Crystal record: ZrNb2Al (P4/mmm)

ZrNb2Al was built from TaNb2Al (P4/mmm) by replacing Ta by Zr.

How was it computed?
The geometry is from r2SCAN (our DFT code, 500 eV cutoff) under symmetry constraints. Values from the hybrid HSE06 (our DFT code) follow a separate relaxation.

Computing times, on virtual CPUs of a shared AMD EPYC server
Method | k-points | One run
r2SCAN (our DFT code) | 12×12×7 | 36 s on 1 CPU
MS0 (VASP) | 12×12×7 | not given
r2SCAN+SOC (our DFT code) | 12×12×7 | 52 s on 1 CPU
HSE06 (our DFT code) | 10×10×6 | 33 s on 4 CPUs
PBEsol+DMFT (w2dynamics) | 14×14×8 | not given
One run is the wall time to compute the 4-atom cell from scratch, at fixed geometry with those k-points, plus any analysis of its bands, orbitals and charges, which differs between methods. DMFT's k-points and times are for primitive cells, which can have fewer atoms, and one run covers its bands and all the iterations of its loop.

The plasma energy is the unscreened one, from the bands' slopes on the Fermi surface, which was sampled on a fine grid of its own, and not on the k-mesh. It is not the plasmon's energy, which is shifted by transitions between bands. Among metals that have been measured, Drude fits to optical data mostly come within 10% of such values for simple and noble metals. They are up to about 40% lower for transition metals and their compounds, and lower still for strongly correlated ones. The mean over directions is a root mean square. The resistivity is only the part that phonons cause in a perfect, ordered crystal, by the Boltzmann equation with harmonic phonons and no thermal expansion. In tests, half of 74 compounds measured 1.1 to 2 times r2SCAN's value, or 1.2 to 2.1 times PBEsol's, in part from their defects. A quarter measured more, carbides often several times as much, and a few about a third less than was computed. With a mean free path under about 3 nm a real metal's resistivity begins to saturate. That is left out, and may be why PBEsol puts titanium's and vanadium's about 25% high. Vanadium's is 60% high in r2SCAN, which makes its coupling too strong. The mean over directions is the inverse of the mean conductivity, and is near a polycrystal's value. HSE06 tends to make a metal's bands too wide and its moments too large, so a GGA is often nearer to measurement.

What does the calculation predict?
Formation energy (eV/atom): r2SCAN gives −0.121, HSE06 gives −0.125
Volume per atom (Å³): r2SCAN gives 18.66, HSE06 gives 18.67
Resistivity from phonons at 300 K (mean over directions), in μΩ cm: r2SCAN gives 47.7
Drude plasma energy (mean over directions), in eV: r2SCAN gives 4.61

It has no band gap in r2SCAN, and the states at the Fermi level are mainly Nb d. It has none in HSE06 either. Dynamical mean-field theory (PBEsol+DMFT in w2dynamics; U = 3 eV and J = 0.48 eV on Nb d) describes the paramagnet at 600 K. Such results depend on U and J. The paramagnet is a Fermi liquid. It has a mass enhancement of 1.1 and no large unscreened d moment.

What is known of its stability?
At 0 K, r2SCAN finds no imaginary vibration in a supercell of 128 atoms.

Where are the atoms?
The crystal is tetragonal (P4/mmm). Its primitive cell in JSON:
{"lattice_angstrom": [[3.4932, 0.0, 0.0], [0.0, 3.4932, 0.0], [0.0, 0.0, 6.1164]], "species": ["Al", "Nb", "Nb", "Zr"], "fractional": [[0.0, 0.0, 0.5], [0.5, 0.5, 0.2881], [0.5, 0.5, 0.7119], [0.0, 0.0, 0.0]]}